Trigonal GeScSbSe4 from first principles

GeScSbSe4 was modelled from GeBiSbSe4 (R3m; itself made from GeSb2Te4 by substitution) by replacing Bi by Sc.

PBE+D3(BJ): plane-wave DFT (VASP), gave the structure

Computing times, on virtual CPUs of a shared server
Method | k-points | One run
PBE+D3(BJ) (VASP) | 12×12×12 | 3.6 min on 4 CPUs
One run is the wall time to compute the 7-atom cell from scratch, at fixed geometry with those k-points, plus any analysis of its bands, orbitals and charges, which differs between methods.

data_GeScSbSe4
_symmetry_space_group_name_H-M 'R3m'
_symmetry_Int_Tables_number 160
_cell_length_a 3.864
_cell_length_b 3.864
_cell_length_c 38.309
_cell_angle_alpha 90
_cell_angle_beta 90
_cell_angle_gamma 120
loop_
_atom_site_label
_atom_site_fract_x
_atom_site_fract_y
_atom_site_fract_z
Ge1 0 0 0.0036
Se1 0 0 0.5602
Se2 0 0 0.4234
Se3 0 0 0.7148
Se4 0 0 0.3025
Sb1 0 0 0.1363
Sc1 0 0 0.8593

Band gap (eV): PBE+D3(BJ) gives 0.04
Formation energy (eV/atom): PBE+D3(BJ) gives −0.466
Volume per atom (Å³): PBE+D3(BJ) gives 23.58